Monoclinic Cd3HgSb4AsP3 from first principles

This crystal was modelled from HgSbAs (R3m) by replacing 75% of the Hg by Cd in an ordered pattern, then replacing 75% of the As by P in an ordered pattern.

Method
Our DFT code relaxed the cell in r2SCAN, with our DFT code's soft PAW datasets, plane waves to 500 eV, Gaussian smearing of 0.1 eV. A copy was also relaxed with PBEsol (our DFT code) and the machine-learned potential MACE-MPA-0.

Computing times, on virtual CPUs of a shared AMD EPYC server
Method | k-points | One run
r2SCAN (our DFT code) | 5×5×5 | 3.1 min on 1 CPU
PBEsol (our DFT code) | 5×5×5 | 2.1 min on 1 CPU
rSCAN (VASP) | 5×5×5 | not given
HSE06 (our DFT code) | 5×5×5 | 1.7 min on 8 CPUs
HISS (our DFT code) | 5×5×5 | 1.9 min on 8 CPUs
MACE-MPA-0 | n/a | under 1 s on 1 CPU
One run is the wall time to compute the 12-atom cell from scratch, at fixed geometry with those k-points, plus any analysis of its bands, orbitals and charges, which differs between methods.

The formation energy's elemental references include orthorhombic P. The density of states is a broadened average over interpolated bands, and can be 20% or more from the value at the Fermi level itself. The k-mesh alone can make changes of about 3% in the density of states, so its trend here is hardly resolved.

Structure
The crystal is monoclinic, Cm (No. 8), with a = 12.358 Å, b = 7.627 Å, c = 7.231 Å, β = 121.6°. Its sites are P 2a (0.2186, 0, 0.783), 4b (0.4683, 0.247, 0.284); As 2a (0.7233, 0, 0.772); Sb 4b (0.2143, 0.251, 0.042), 2a (0.9622, 0, 0.536), 2a (0.4619, 0, 0.538); Hg 2a (0.0002, 0, 0.014); Cd 4b (0.2368, 0.238, 0.500), 2a (0.4887, 0, 0.010).

Properties
Property | Method and value
Formation energy (eV/atom) | r2SCAN gives 0.151, PBEsol gives 0.122, MACE-MPA-0 gives 0.124
Volume per atom (Å³) | r2SCAN gives 24.19, PBEsol gives 23.12, MACE-MPA-0 gives 26.49
Bulk modulus (GPa) | PBEsol gives 45
Density of states within 0.4 eV of E_F (states/eV per atom) | r2SCAN gives 0.37, PBEsol gives 0.37
Shear modulus (GPa) | PBEsol gives 16

It has no band gap in r2SCAN. It has none in HSE06 or HISS either.

Stability
At 0 K, r2SCAN finds no imaginary vibration at the zone centre, though MACE-MPA-0 finds almost no stiffness against one strain. In r2SCAN it is unstable against its elements.